Relaxed structures: CoCuAl2

In CoCuAl2, every Al atom was replaced by Mo or In. Each began in the structure of CoCuAl2, and the atoms and the lattice relaxed within its symmetry.

CoCuAl2 (P4/mmm), relaxed in PBEsol (VASP):
{"group": "P4/mmm", "cell": {"a": 2.841, "c": 5.975}, "sites": [["Al", "2h", 0.5, 0.5, 0.2346], ["Co", "1a", 0, 0, 0], ["Cu", "1b", 0, 0, 0.5]]}

CoCuIn2 (P4/mmm), spin-polarized, not the ground state, relaxed in PBEsol (VASP):
{"group": "P4/mmm", "cell": {"a": 3.118, "c": 6.362}, "sites": [["Co", "1a", 0, 0, 0], ["Cu", "1b", 0, 0, 0.5], ["In", "2h", 0.5, 0.5, 0.2396]]}

CoCuMo2 (P4/mmm), held on the lattice of CoCuAl2, spin-polarized, relaxed in PBEsol (VASP):
{"group": "P4/mmm", "cell": {"a": 2.841, "c": 5.975}, "sites": [["Co", "1a", 0, 0, 0], ["Cu", "1b", 0, 0, 0.5], ["Mo", "2h", 0.5, 0.5, 0.2435]]}
